Relaxed structures: SnGe5C2

In SnGe5C2, every Sn atom was replaced by Si or Pb. Each began in the structure of SnGe5C2, and the atoms and the lattice relaxed within its symmetry.

SiGe5C2 (P3m1), unstable to distortion according to a learned potential, relaxed in rev-vdW-DF2 (VASP):
{"group": "P3m1", "cell": {"a": 3.133, "c": 31.55}, "sites": [["C", "1a", 0, 0, 0.2335], ["C", "1a", 0, 0, 0.6692], ["C", "1b", "1/3", "2/3", 0.5827], ["C", "1c", "2/3", "1/3", 0.3186], ["Ge", "1a", 0, 0, 0.0494], ["Ge", "1a", 0, 0, 0.297], ["Ge", "1a", 0, 0, 0.4841], ["Ge", "1a", 0, 0, 0.7326], ["Ge", "1b", "1/3", "2/3", 0.13], ["Ge", "1b", "1/3", "2/3", 0.2114], ["Ge", "1b", "1/3", "2/3", 0.647], ["Ge", "1c", "2/3", "1/3", 0.3825], ["Ge", "1c", "2/3", "1/3", 0.8249], ["Ge", "1c", "2/3", "1/3", 0.9082], ["Si", "1a", 0, 0, 0.5634], ["Si", "1a", 0, 0, 0.9656]]}
